Relaxed structures: AsOF

Biaxial strain was applied to AsOF in the (010) plane. Positive strain is tensile. Indices refer to the conventional cell of the ordered crystal (P21). The atoms and the rest of the lattice relaxed, so that the only stress is the imposed one.

AsOF (P21), relaxed in rev-vdW-DF2 (VASP):
{"group": "P2_1", "cell": {"a": 4.003, "b": 4.407, "c": 5.632, "beta": 95.88}, "sites": [["As", "2a", 0.1471, 0.512, 0.1909], ["F", "2a", 0.1579, 0.823, 0.6398], ["O", "2a", 0.1996, 0.1864, 0.0028]]}

AsOF (P21), -1% biaxial strain in the (010) plane, relaxed in rev-vdW-DF2 (VASP):
{"group": "P2_1", "cell": {"a": 3.962, "b": 4.432, "c": 5.576, "beta": 95.88}, "sites": [["As", "2a", 0.1501, 0.5115, 0.1919], ["F", "2a", 0.1581, 0.8235, 0.6367], ["O", "2a", 0.2006, 0.1864, 0.0025]]}

AsOF (P21), -0.5% biaxial strain in the (010) plane, relaxed in rev-vdW-DF2 (VASP):
{"group": "P2_1", "cell": {"a": 3.982, "b": 4.42, "c": 5.605, "beta": 95.88}, "sites": [["As", "2a", 0.1486, 0.5118, 0.1914], ["F", "2a", 0.158, 0.8232, 0.6382], ["O", "2a", 0.2001, 0.1864, 0.0026]]}

AsOF (P21), +0.5% biaxial strain in the (010) plane, relaxed in rev-vdW-DF2 (VASP):
{"group": "P2_1", "cell": {"a": 4.022, "b": 4.396, "c": 5.661, "beta": 95.88}, "sites": [["As", "2a", 0.1457, 0.5122, 0.1905], ["F", "2a", 0.1579, 0.8228, 0.6415], ["O", "2a", 0.1991, 0.1864, 0.0029]]}

AsOF (P21), +1% biaxial strain in the (010) plane, relaxed in rev-vdW-DF2 (VASP):
{"group": "P2_1", "cell": {"a": 4.042, "b": 4.383, "c": 5.689, "beta": 95.88}, "sites": [["As", "2a", 0.1443, 0.5125, 0.19], ["F", "2a", 0.1575, 0.822, 0.6433], ["O", "2a", 0.1987, 0.1868, 0.0027]]}

AsOF (P21), +1% biaxial strain in the (010) plane, other dimensions held, relaxed in rev-vdW-DF2 (VASP):
{"group": "P2_1", "cell": {"a": 4.042, "b": 4.408, "c": 5.689, "beta": 95.88}, "sites": [["As", "2a", 0.1444, 0.5114, 0.1895], ["F", "2a", 0.1576, 0.8239, 0.6429], ["O", "2a", 0.1976, 0.1861, 0.0033]]}
